Relaxed structures: V3Ge

In V3Ge, every Ge atom was replaced by Al, Ga or Sb. Each began in the structure of V3Ge, and the atoms and the lattice relaxed within its symmetry.

V3Ge (Pm-3n), relaxed in GAM (VASP):
{"group": "Pm-3n", "cell": {"a": 4.738}, "sites": [["Ge", "2a", 0, 0, 0], ["V", "6c", 0, 0.5, 0.25]]}

V3Ge (Pm-3n), relaxed in AM05 (SIESTA):
{"group": "Pm-3n", "cell": {"a": 4.719}, "sites": [["Ge", "2a", 0, 0, 0], ["V", "6c", 0, 0.5, 0.25]]}

V3Al (Pm-3n), spin-polarized, relaxed in LDA (VASP) (doubtful):
{"group": "Pm-3n", "cell": {"a": 4.707}, "sites": [["Al", "2a", 0, 0, 0], ["V", "6c", 0, 0.5, 0.25]]}

V3Al (Pm-3n), spin-polarized, relaxed in GAM (VASP):
{"group": "Pm-3n", "cell": {"a": 4.806}, "sites": [["Al", "2a", 0, 0, 0], ["V", "6c", 0, 0.5, 0.25]]}

V3Al (Pm-3n), spin-polarized, relaxed in rSCAN (VASP):
{"group": "Pm-3n", "cell": {"a": 4.787}, "sites": [["Al", "2a", 0, 0, 0], ["V", "6c", 0, 0.5, 0.25]]}

V3Al (Pm-3n), spin-polarized, relaxed in HSE12s (our DFT code) (doubtful):
{"group": "Pm-3n", "cell": {"a": 4.773}, "sites": [["Al", "2a", 0, 0, 0], ["V", "6c", 0, 0.5, 0.25]]}

V3Ga (Pm-3n), relaxed in LDA (VASP):
{"group": "Pm-3n", "cell": {"a": 4.676}, "sites": [["Ga", "2a", 0, 0, 0], ["V", "6c", 0, 0.5, 0.25]]}

V3Ga (Pm-3n), relaxed in GAM (VASP):
{"group": "Pm-3n", "cell": {"a": 4.789}, "sites": [["Ga", "2a", 0, 0, 0], ["V", "6c", 0, 0.5, 0.25]]}

V3Ga (Pm-3n), relaxed in rSCAN (VASP):
{"group": "Pm-3n", "cell": {"a": 4.751}, "sites": [["Ga", "2a", 0, 0, 0], ["V", "6c", 0, 0.5, 0.25]]}

V3Ga (Pm-3n), relaxed in HSE12s (our DFT code):
{"group": "Pm-3n", "cell": {"a": 4.73}, "sites": [["Ga", "2a", 0, 0, 0], ["V", "6c", 0, 0.5, 0.25]]}

V3Sb (Pm-3n), relaxed in LDA (VASP):
{"group": "Pm-3n", "cell": {"a": 4.835}, "sites": [["Sb", "2a", 0, 0, 0], ["V", "6c", 0, 0.5, 0.25]]}

V3Sb (Pm-3n), relaxed in GAM (VASP):
{"group": "Pm-3n", "cell": {"a": 4.883}, "sites": [["Sb", "2a", 0, 0, 0], ["V", "6c", 0, 0.5, 0.25]]}

V3Sb (Pm-3n), relaxed in rSCAN (VASP):
{"group": "Pm-3n", "cell": {"a": 4.902}, "sites": [["Sb", "2a", 0, 0, 0], ["V", "6c", 0, 0.5, 0.25]]}

V3Sb (Pm-3n), relaxed in HSE12s (our DFT code):
{"group": "Pm-3n", "cell": {"a": 4.864}, "sites": [["Sb", "2a", 0, 0, 0], ["V", "6c", 0, 0.5, 0.25]]}

V3Sb (Pm-3n), relaxed in AM05 (SIESTA):
{"group": "Pm-3n", "cell": {"a": 4.889}, "sites": [["Sb", "2a", 0, 0, 0], ["V", "6c", 0, 0.5, 0.25]]}

V3Sb (Pm-3n), held on the lattice of V3Ge, relaxed in r2SCAN (our DFT code):
{"group": "Pm-3n", "cell": {"a": 4.736}, "sites": [["Sb", "2a", 0, 0, 0], ["V", "6c", 0, 0.5, 0.25]]}

V3Sb (Pm-3n), held on the lattice of V3Ge, relaxed in PBEsol (our DFT code):
{"group": "Pm-3n", "cell": {"a": 4.704}, "sites": [["Sb", "2a", 0, 0, 0], ["V", "6c", 0, 0.5, 0.25]]}

V3Sb (Pm-3n), held on the lattice of V3Ge, relaxed in LDA (VASP):
{"group": "Pm-3n", "cell": {"a": 4.663}, "sites": [["Sb", "2a", 0, 0, 0], ["V", "6c", 0, 0.5, 0.25]]}

V3Sb (Pm-3n), held on the lattice of V3Ge, relaxed in GAM (VASP):
{"group": "Pm-3n", "cell": {"a": 4.738}, "sites": [["Sb", "2a", 0, 0, 0], ["V", "6c", 0, 0.5, 0.25]]}

V3Sb (Pm-3n), held on the lattice of V3Ge, relaxed in rSCAN (VASP):
{"group": "Pm-3n", "cell": {"a": 4.738}, "sites": [["Sb", "2a", 0, 0, 0], ["V", "6c", 0, 0.5, 0.25]]}

V3Sb (Pm-3n), held on the lattice of V3Ge, relaxed in HSE06 (our DFT code):
{"group": "Pm-3n", "cell": {"a": 4.718}, "sites": [["Sb", "2a", 0, 0, 0], ["V", "6c", 0, 0.5, 0.25]]}

V3Sb (Pm-3n), held on the lattice of V3Ge, relaxed in HSE12s (our DFT code):
{"group": "Pm-3n", "cell": {"a": 4.709}, "sites": [["Sb", "2a", 0, 0, 0], ["V", "6c", 0, 0.5, 0.25]]}
